RuPd4Zn5 (P4/mmm)

RuPd4Zn5 was built from RhPd4Zn5 (P4/mmm) by replacing Rh by Ru.

r2SCAN: meta-GGA DFT (VASP), gave the structure
PET-MAD-S 1.6: machine-learned potential, relaxed for itself

Computing times, on virtual CPUs of a shared Intel Xeon server
Method | k-points | One run
r2SCAN (VASP) | 10×10×2 | 3.8 min on 4 CPUs
PET-MAD-S 1.6 | n/a | under 1 s on 1 CPU
One run is the wall time to compute the 10-atom cell from scratch, at fixed geometry with those k-points, plus any analysis of its bands, orbitals and charges, which differs between methods.

The density of states is a broadened average over interpolated bands, and can be 20% or more from the value at the Fermi level itself.

data_RuPd4Zn5
_symmetry_space_group_name_H-M 'P4/mmm'
_symmetry_Int_Tables_number 123
_cell_length_a 3.047
_cell_length_b 3.047
_cell_length_c 14.918
_cell_angle_alpha 90
_cell_angle_beta 90
_cell_angle_gamma 90
loop_
_atom_site_label
_atom_site_fract_x
_atom_site_fract_y
_atom_site_fract_z
Zn1 0.5 0.5 0.5
Zn2 0.5 0.5 0.0968
Zn3 0.5 0.5 0.2986
Ru1 0 0 0
Pd1 0 0 0.2002
Pd2 0 0 0.3999

Property | Method and value
Formation energy (eV/atom) | r2SCAN gives −0.447, PET-MAD-S 1.6 gives −0.468
Volume per atom (Å³) | r2SCAN gives 13.85, PET-MAD-S 1.6 gives 13.80
Bulk modulus (GPa) | PET-MAD-S 1.6 gives 143
Density of states at E_F (states/eV per atom) | r2SCAN gives 0.47

It has no band gap in r2SCAN, and the states at the Fermi level are mainly Ru d and Pd d. With 13×13×3 k-points in place of 10×10×2, r2SCAN gives a density of states at E_F of 0.51 states/eV per atom.

At 0 K, PET-MAD-S 1.6 finds it unstable, with imaginary vibration in a supercell of 40 atoms (down to 50i cm⁻¹).